Crystal record: ZrNbAu2 (Amm2)

This crystal was built from ZrNbCu2 (Pm; itself made from CuZr by substitution) by replacing Cu by Au.

Method
VASP relaxed the cell in r2SCAN, with PBE PAW potentials (Zr_sv, Nb_sv, Au), a 500 eV cutoff, Gaussian smearing of 0.1 eV. A copy was also relaxed with the machine-learned potential PET-OMat-S.

Computing times, on virtual CPUs of a shared server
Method | k-points | One run
r2SCAN (VASP) | 12×9×12 | not given
r2SCAN (GPAW) | 12×9×12 | 2.6 min on 8 CPUs
PET-OMat-S | n/a | under 1 s on 1 CPU
One run is the wall time to compute the 4-atom cell from scratch, at fixed geometry with those k-points, plus any analysis of its bands, orbitals and charges, which differs between methods.

A machine-learned potential finds that this structure, once disturbed, distorts and gains at least 45 meV per atom. The density of states is a broadened average over interpolated bands, and can be 20% or more from the value at the Fermi level itself. The Fermi velocity is from interpolated bands, which at times puts it 10 to 20% too low.

Structure
data_ZrNbAu2
_symmetry_space_group_name_H-M 'Amm2'
_symmetry_Int_Tables_number 38
_cell_length_a 4.605
_cell_length_b 2.877
_cell_length_c 11.205
_cell_angle_alpha 90
_cell_angle_beta 90
_cell_angle_gamma 90
loop_
_atom_site_label
_atom_site_fract_x
_atom_site_fract_y
_atom_site_fract_z
Au1 0.5 0 0.5712
Au2 0 0 0.4249
Zr1 0 0 0.1653
Nb1 0.5 0 0.8386

Stability
At 0 K, PET-OMat-S finds almost no stiffness against one strain.

Properties
Property | r2SCAN | PET-OMat-S
Formation energy (eV/atom) | −0.245 | −0.252
Volume per atom (Å³) | 18.55 | 18.79
Density of states at E_F (states/eV per atom) | 1.06 | n/a
Mean Fermi velocity (10⁵ m/s) | 2.9 | n/a

It has no band gap in r2SCAN, and the states at the Fermi level are mainly Nb d and Zr d.